Relaxed structures: Co3NiSi4

In Co3NiSi4, every Co atom was replaced by Pd, Ir or Pt. Each began in the structure of Co3NiSi4, and the atoms and the lattice relaxed within its symmetry.

Pt3NiSi4 (R3), unstable to distortion according to a learned potential, relaxed in PBEsol (VASP):
{"group": "R3", "cell": {"a": 6.926, "c": 8.036}, "sites": [["Ni", "3a", 0, 0, 0.6751], ["Pt", "9b", 0.0424, 0.5731, 0.779], ["Si", "3a", 0, 0, 0.3431], ["Si", "9b", 0.1366, 0.3987, 0.5483]]}

Ir3NiSi4 (R3), held on the lattice of Co3NiSi4, relaxed in PBEsol (VASP):
{"group": "R3", "cell": {"a": 6.215, "c": 7.649}, "sites": [["Ir", "9b", 0.1, 0.709, 0.5526], ["Ni", "3a", 0, 0, 0.3365], ["Si", "3a", 0, 0, 0.648], ["Si", "9b", 0.0439, 0.2714, 0.1192]]}
